Relaxed structures: KZnF3

In KZnF3, one K atom in 8 was replaced by Na or Ba. All runs used one cell of 40 atoms, in which the atoms and the lattice relaxed.

Na substituting for K in KZnF3 (Pm-3m), 1 in 8, relaxed in PBEsol (VASP):
{"group": "Pm-3m", "cell": {"a": 8.1}, "sites": [["F", "12i", 0, 0.2472, 0.2472], ["F", "12j", 0.2495, 0.2495, 0.5], ["K", "1b", 0.5, 0.5, 0.5], ["K", "3c", 0, 0.5, 0.5], ["K", "3d", 0, 0, 0.5], ["Na", "1a", 0, 0, 0], ["Zn", "8g", 0.2494, 0.2494, 0.2494]]}

Ba substituting for K in KZnF3 (Pm-3m), 1 in 8, spin-polarized, relaxed in PBEsol (VASP):
{"group": "Pm-3m", "cell": {"a": 8.201}, "sites": [["Ba", "1a", 0, 0, 0], ["F", "12i", 0, 0.2425, 0.2425], ["F", "12j", 0.2482, 0.2482, 0.5], ["K", "1b", 0.5, 0.5, 0.5], ["K", "3c", 0, 0.5, 0.5], ["K", "3d", 0, 0, 0.5], ["Zn", "8g", 0.252, 0.252, 0.252]]}
